Relaxed structures: InAlPSb

In InAlPSb, one Sb atom in 7 was replaced by S or Sn. All runs used one cell of 28 atoms, in which the atoms and the lattice relaxed.

S substituting for Sb in InAlPSb (R3m), 1 in 7, relaxed in PBEsol:
{"group": "R3", "cell": {"a": 11.02, "c": 20.986}, "sites": [["Al", "3a", 0, 0, 0.0002], ["Al", "9b", 0.0458, 0.8081, 0.6577], ["Al", "9b", 0.1423, 0.4289, 0.9923], ["In", "3a", 0, 0, 0.5093], ["In", "9b", 0.0425, 0.8171, 0.1728], ["In", "9b", 0.1538, 0.4247, 0.5124], ["P", "3a", 0, 0, 0.6301], ["P", "9b", 0.0461, 0.8121, 0.2949], ["P", "9b", 0.1452, 0.4304, 0.6335], ["S", "3a", 0, 0, 0.1141], ["Sb", "9b", 0.0614, 0.8191, 0.7837], ["Sb", "9b", 0.1408, 0.4243, 0.1182]]}

Sn substituting for Sb in InAlPSb (R3m), 1 in 7, relaxed in PBEsol:
{"group": "R3", "cell": {"a": 11.043, "c": 21.321}, "sites": [["Al", "3a", 0, 0, 0.0095], ["Al", "9b", 0.048, 0.2386, 0.6734], ["Al", "9b", 0.1436, 0.7158, 0.0069], ["In", "3a", 0, 0, 0.4898], ["In", "9b", 0.0483, 0.2412, 0.1584], ["In", "9b", 0.1498, 0.7101, 0.4877], ["P", "3a", 0, 0, 0.37], ["P", "9b", 0.0474, 0.239, 0.0389], ["P", "9b", 0.1422, 0.7146, 0.3687], ["Sb", "9b", 0.0552, 0.2415, 0.5486], ["Sb", "9b", 0.1405, 0.7147, 0.882], ["Sn", "3a", 0, 0, 0.8866]]}
